Relaxed structures: YVO4

In YVO4, a fraction x of the Y atoms was replaced by Bi. Every composition used one cell of 12 atoms with 2 of these sites, and the atoms and the lattice relaxed.

YBiV2O8 (I-4m2), relaxed in r2SCAN (VASP):
{"group": "I-4m2", "cell": {"a": 7.223, "c": 6.374}, "sites": [["Bi", "2c", 0, 0.5, 0.25], ["O", "8i", 0, 0.1798, 0.3247], ["O", "8i", 0, 0.3144, 0.9185], ["V", "2b", 0, 0, 0.5], ["V", "2d", 0, 0.5, 0.75], ["Y", "2a", 0, 0, 0]]}

YBiV2O8 (I-4m2), relaxed in OFR2 (VASP):
{"group": "I-4m2", "cell": {"a": 7.204, "c": 6.335}, "sites": [["Bi", "2c", 0, 0.5, 0.25], ["O", "8i", 0, 0.18, 0.3233], ["O", "8i", 0, 0.3136, 0.9193], ["V", "2b", 0, 0, 0.5], ["V", "2d", 0, 0.5, 0.75], ["Y", "2a", 0, 0, 0]]}

BiVO4 (I41/amd), relaxed in OFR2 (VASP):
{"group": "I4_1/amd", "origin": 2, "cell": {"a": 7.296, "c": 6.418}, "sites": [["Bi", "4b", 0, 0.25, 0.375], ["O", "16h", 0, 0.0682, 0.7046], ["V", "4a", 0, 0.25, 0.875]]}
